Orthorhombic Ho2Mn3Si from first principles

The starting structure is that of Sc2Co3Si (P63/mmc), with Sc replaced by Ho, and Co replaced by Mn.

VASP relaxed the atoms and the lattice in PBE, with PBE PAW potentials (Si, Mn_pv, Ho_3), a 520 eV cutoff, Gaussian smearing of 0.1 eV and 6×6×3 k-points along the computed cell's own vectors. The spins are collinear and spin–orbit coupling is left out, so no moment has an orbital part. An atom's moment is the part within a sphere round it, so the atoms' moments needn't add up to the cell's. In a test, such moments on V to Ni lay typically 0.2 to 0.4 μB from measured ordered moments. In a test, a search of spin orders like the one below ended with antiparallel spins for three in four known antiferromagnets, and with parallel ones for seven in eight ferromagnets.

Computing times, on virtual CPUs of a shared Intel Xeon server
Method | k-points | Work | Runs | Total CPU time
PBE (VASP) | 6×6×3 | 1 cell of 12 atoms, relaxed | 17 | 5.8 h
A total includes any relaxation, mostly from another method's geometry, and further runs for band edges, spin states, other properties or references, whose cells and meshes can differ.

The 4f electrons of Ho are frozen in the core, as in Ho³⁺, so no computed moment includes theirs. By Hund's rules the free ion has 10 μB, from spin and orbit together, and a crystal's field can lower that. The PBE formation energy is against the pure elements, each relaxed by the same method, and has no fitted corrections. In a test on known compounds, such values lay typically 0.05 eV per atom from measured enthalpies, and over 0.18 in one case of ten. It doesn't show whether the crystal is stable against other compounds.

The crystal is orthorhombic (Cmcm). Its 12-atom cell in fractional coordinates:
a, b, c = 5.256, 5.184, 8.461 Å; α, β, γ = 90°, 90°, 119.55°
Si 0 0 0.5
Si 0 0 0
Mn 0.8346 0.1801 0.75
Mn 0.6775 0.8388 0.25
Mn 0.1654 0.8199 0.25
Mn 0.8346 0.6545 0.75
Mn 0.1654 0.3455 0.25
Mn 0.3225 0.1612 0.75
Ho 0.3358 0.6679 0.5625
Ho 0.6642 0.3321 0.4375
Ho 0.6642 0.3321 0.0625
Ho 0.3358 0.6679 0.9375

Spin moments in μB, without the 4f electrons of Ho, in the same order of atoms:
PBE: 0.00 0.00 2.40 2.33 2.24 −2.24 −2.40 −2.33 0.04 −0.04 −0.04 0.04

Property | Method and value
Net spin moment of the 12-atom cell, without the 4f electrons of Ho | PBE gives 0.00 μB
Formation energy | PBE gives −0.215 eV/atom
Volume | PBE gives 16.71 Å³ per atom

In PBE the state given has antiparallel spins that cancel, and no gap or one of under 0.1 eV. Its spins started with sizes of 4 μB on Mn. The crystal was first relaxed from a start with parallel spins, and two other patterns of signs were then tried at that geometry. The lower lay 109 meV per atom of Mn below the first state, so it was relaxed in its turn and is the one given. The first had parallel spins, with a net moment of 12.75 μB for this cell. An order that wasn't tried may lie lower. The relaxation kept the symmetry of the atoms and their starting spins. Any distortions of under 0.02 Å were then averaged out. The crystal started in the space group P63/mmc and ended in Cmcm. That change may belong to this one state at 0 K, and need not be seen in a sample.